Relaxed structures: SiO2

A uniaxial stress strained SiO2 along [11-20]. Positive strain is tensile. The atoms and the rest of the lattice relaxed, so that the only stress is the imposed one.

SiO2 (P63/mmc), unstable to distortion according to a learned potential, relaxed in LDA (VASP):
{"group": "P6_3/mmc", "cell": {"a": 5.235, "c": 8.54}, "sites": [["O", "2c", "1/3", "2/3", 0.25], ["O", "6g", 0, 0.5, 0], ["Si", "4f", "1/3", "2/3", 0.0624]]}

SiO2 (P63/mmc), -2.4% uniaxial strain along [11-20], relaxed in r2SCAN (VASP):
{"group": "Cmcm", "cell": {"a": 5.11, "b": 9.169, "c": 8.58}, "sites": [["O", "4b", 0, 0.5, 0], ["O", "4c", 0, 0.3377, 0.25], ["O", "8d", 0.25, 0.25, 0], ["Si", "8f", 0, 0.3356, 0.0633]]}

SiO2 (P63/mmc), -2.4% uniaxial strain along [11-20], relaxed in PBEsol (GPAW):
{"group": "Cmcm", "cell": {"a": 5.159, "b": 9.26, "c": 8.666}, "sites": [["O", "4b", 0, 0.5, 0], ["O", "4c", 0, 0.338, 0.25], ["O", "8d", 0.25, 0.25, 0], ["Si", "8f", 0, 0.3357, 0.0633]]}

SiO2 (P63/mmc), -1.2% uniaxial strain along [11-20], relaxed in r2SCAN (VASP):
{"group": "Cmcm", "cell": {"a": 5.173, "b": 9.119, "c": 8.561}, "sites": [["O", "4b", 0, 0.5, 0], ["O", "4c", 0, 0.3356, 0.25], ["O", "8d", 0.25, 0.25, 0], ["Si", "8f", 0, 0.3345, 0.0628]]}

SiO2 (P63/mmc), -1.2% uniaxial strain along [11-20], relaxed in PBEsol (GPAW):
{"group": "Cmcm", "cell": {"a": 5.222, "b": 9.208, "c": 8.646}, "sites": [["O", "4b", 0, 0.5, 0], ["O", "4c", 0, 0.3357, 0.25], ["O", "8d", 0.25, 0.25, 0], ["Si", "8f", 0, 0.3345, 0.0629]]}

SiO2 (P63/mmc), +1.2% uniaxial strain along [11-20], relaxed in r2SCAN (VASP):
{"group": "Cmcm", "cell": {"a": 5.299, "b": 9.018, "c": 8.521}, "sites": [["O", "4b", 0, 0.5, 0], ["O", "4c", 0, 0.331, 0.75], ["O", "8d", 0.25, 0.25, 0], ["Si", "8f", 0, 0.3322, 0.5619]]}

SiO2 (P63/mmc), +1.2% uniaxial strain along [11-20], relaxed in PBEsol (GPAW):
{"group": "Cmcm", "cell": {"a": 5.349, "b": 9.102, "c": 8.605}, "sites": [["O", "4b", 0, 0.5, 0], ["O", "4c", 0, 0.3309, 0.75], ["O", "8d", 0.25, 0.25, 0], ["Si", "8f", 0, 0.3321, 0.562]]}

SiO2 (P63/mmc), +2.4% uniaxial strain along [11-20], relaxed in r2SCAN (VASP):
{"group": "Cmcm", "cell": {"a": 5.362, "b": 8.967, "c": 8.5}, "sites": [["O", "4b", 0, 0.5, 0], ["O", "4c", 0, 0.3287, 0.75], ["O", "8d", 0.25, 0.25, 0], ["Si", "8f", 0, 0.331, 0.5615]]}

SiO2 (P63/mmc), +2.4% uniaxial strain along [11-20], relaxed in PBEsol (GPAW):
{"group": "Cmcm", "cell": {"a": 5.413, "b": 9.049, "c": 8.583}, "sites": [["O", "4b", 0, 0.5, 0], ["O", "4c", 0, 0.3285, 0.75], ["O", "8d", 0.25, 0.25, 0], ["Si", "8f", 0, 0.3309, 0.5615]]}

SiO2 (P63/mmc), +2.4% uniaxial strain along [11-20], relaxed in LDA (VASP):
{"group": "Cmcm", "cell": {"a": 5.36, "b": 8.961, "c": 8.498}, "sites": [["O", "4b", 0, 0.5, 0], ["O", "4c", 0, 0.3285, 0.75], ["O", "8d", 0.25, 0.25, 0], ["Si", "8f", 0, 0.3309, 0.5614]]}

SiO2 (P63/mmc), +2.4% uniaxial strain along [11-20], other dimensions held, relaxed in r2SCAN (VASP):
{"group": "Cmcm", "cell": {"a": 5.362, "b": 9.069, "c": 8.542}, "sites": [["O", "4b", 0, 0.5, 0], ["O", "4c", 0, 0.3304, 0.75], ["O", "8d", 0.25, 0.25, 0], ["Si", "8f", 0, 0.3318, 0.5614]]}

SiO2 (P63/mmc), +2.4% uniaxial strain along [11-20], other dimensions held, relaxed in PBEsol (GPAW):
{"group": "Cmcm", "cell": {"a": 5.413, "b": 9.155, "c": 8.626}, "sites": [["O", "4b", 0, 0.5, 0], ["O", "4c", 0, 0.3303, 0.75], ["O", "8d", 0.25, 0.25, 0], ["Si", "8f", 0, 0.3318, 0.5614]]}
